Relaxed structures: MnNi5Zn6

Films of MnNi5Zn6 with (001) faces were cut to different thicknesses. Each has the bulk's composition, and bare surfaces. Indices refer to the conventional cell of the ordered crystal (Immm). On the tetragonal axes of the simpler crystal in which Mn and Ni aren't told apart, (001) is of the type {110}. The in-plane lattice was held at the bulk's, and all atoms relaxed.

The (001) surface of MnNi5Zn6 (Immm), 5.6 Å film, spin-polarized, relaxed in PBEsol:
12
Lattice="6.5975 0 0 0 3.78 0 0 0 16.8677" pbc="T T F"
Zn 1.605 1.89 6.437
Zn 4.992 1.89 6.437
Ni 0 0 6.638
Ni 3.299 0 6.769
Zn 1.553 0 8.434
Zn 5.045 0 8.434
Ni 0 1.89 8.434
Mn 3.299 1.89 8.434
Ni 3.299 0 10.099
Ni 0 0 10.229
Zn 1.605 1.89 10.431
Zn 4.992 1.89 10.431

The (001) surface of MnNi5Zn6 (Immm), 5.6 Å film, spin-polarized, relaxed in r2SCAN:
12
Lattice="6.6007 0 0 0 3.8175 0 0 0 16.8677" pbc="T T F"
Zn 1.585 1.909 6.418
Zn 5.016 1.909 6.418
Ni 0 0 6.629
Ni 3.3 0 6.742
Zn 1.545 0 8.434
Zn 5.056 0 8.434
Ni 0 1.909 8.434
Mn 3.3 1.909 8.434
Ni 3.3 0 10.126
Ni 0 0 10.238
Zn 1.585 1.909 10.45
Zn 5.016 1.909 10.45

The (001) surface of MnNi5Zn6 (Immm), 11.3 Å film, spin-polarized, relaxed in PBEsol:
24
Lattice="6.5975 0 0 0 3.78 0 0 0 22.5171" pbc="T T F"
Zn 1.601 1.89 6.437
Zn 4.997 1.89 6.437
Ni 0 0 6.658
Ni 3.299 0 6.781
Ni 0 1.89 8.422
Mn 3.299 1.89 8.385
Zn 1.554 0 8.481
Zn 5.044 0 8.481
Ni 3.299 0 10.238
Zn 1.6 1.89 10.349
Zn 4.997 1.89 10.349
Ni 0 0 10.376
Ni 3.299 1.89 12.141
Zn 1.699 0 12.168
Zn 4.899 0 12.168
Ni 0 1.89 12.279
Zn 1.745 1.89 14.036
Zn 4.852 1.89 14.036
Mn 0 0 14.132
Ni 3.299 0 14.096
Ni 0 1.89 15.737
Ni 3.299 1.89 15.859
Zn 1.698 0 16.08
Zn 4.899 0 16.08

The (001) surface of MnNi5Zn6 (Immm), 11.3 Å film, spin-polarized, relaxed in r2SCAN:
24
Lattice="6.6007 0 0 0 3.8175 0 0 0 22.5171" pbc="T T F"
Zn 1.587 1.909 6.395
Zn 5.013 1.909 6.395
Ni 0 0 6.61
Ni 3.3 0 6.727
Zn 1.536 0 8.448
Zn 5.064 0 8.448
Ni 0 1.909 8.403
Mn 3.3 1.909 8.37
Ni 3.3 0 10.22
Ni 0 0 10.367
Zn 1.586 1.909 10.357
Zn 5.015 1.909 10.357
Zn 1.715 0 12.16
Zn 4.886 0 12.16
Ni 3.3 1.909 12.151
Ni 0 1.909 12.297
Mn 0 0 14.147
Ni 3.3 0 14.114
Zn 1.764 1.909 14.069
Zn 4.837 1.909 14.069
Ni 0 1.909 15.79
Ni 3.3 1.909 15.907
Zn 1.713 0 16.122
Zn 4.888 0 16.122

The (001) surface of MnNi5Zn6 (Immm), 16.9 Å film, spin-polarized, relaxed in PBEsol:
36
Lattice="6.5975 0 0 0 3.78 0 0 0 28.1665" pbc="T T F"
Zn 1.603 1.89 6.44
Zn 4.994 1.89 6.44
Ni 0 0 6.659
Ni 3.299 0 6.787
Ni 0 1.89 8.419
Mn 3.299 1.89 8.388
Zn 1.552 0 8.482
Zn 5.045 0 8.482
Ni 3.299 0 10.237
Ni 0 0 10.38
Zn 1.599 1.89 10.353
Zn 4.998 1.89 10.353
Zn 1.706 0 12.165
Zn 4.892 0 12.165
Ni 3.299 1.89 12.151
Ni 0 1.89 12.291
Mn 0 0 14.083
Ni 3.299 0 14.083
Zn 1.747 1.89 14.083
Zn 4.85 1.89 14.083
Ni 0 1.89 15.876
Zn 1.706 0 16.002
Zn 4.892 0 16.002
Ni 3.299 1.89 16.016
Ni 0 0 17.787
Zn 1.599 1.89 17.813
Zn 4.998 1.89 17.813
Ni 3.299 0 17.93
Zn 1.552 0 19.684
Zn 5.045 0 19.684
Ni 0 1.89 19.748
Mn 3.299 1.89 19.778
Ni 3.299 0 21.38
Ni 0 0 21.507
Zn 1.603 1.89 21.727
Zn 4.994 1.89 21.727

The (001) surface of MnNi5Zn6 (Immm), 16.9 Å film, spin-polarized, relaxed in r2SCAN:
36
Lattice="6.6007 0 0 0 3.8175 0 0 0 28.1665" pbc="T T F"
Zn 1.59 1.909 6.373
Zn 5.01 1.909 6.373
Ni 0 0 6.589
Ni 3.3 0 6.712
Mn 3.3 1.909 8.348
Zn 1.535 0 8.428
Zn 5.066 0 8.428
Ni 0 1.909 8.376
Ni 3.3 0 10.195
Zn 1.584 1.909 10.334
Zn 5.017 1.909 10.334
Ni 0 0 10.351
Zn 1.721 0 12.135
Zn 4.879 0 12.135
Ni 3.3 1.909 12.127
Ni 0 1.909 12.284
Mn 0 0 14.083
Ni 3.3 0 14.083
Zn 1.774 1.909 14.083
Zn 4.827 1.909 14.083
Ni 0 1.909 15.883
Zn 1.721 0 16.031
Zn 4.879 0 16.031
Ni 3.3 1.909 16.04
Ni 0 0 17.816
Zn 1.584 1.909 17.832
Zn 5.017 1.909 17.832
Ni 3.3 0 17.972
Zn 1.535 0 19.738
Zn 5.066 0 19.738
Ni 0 1.909 19.79
Mn 3.3 1.909 19.818
Ni 3.3 0 21.454
Ni 0 0 21.577
Zn 1.59 1.909 21.794
Zn 5.01 1.909 21.794
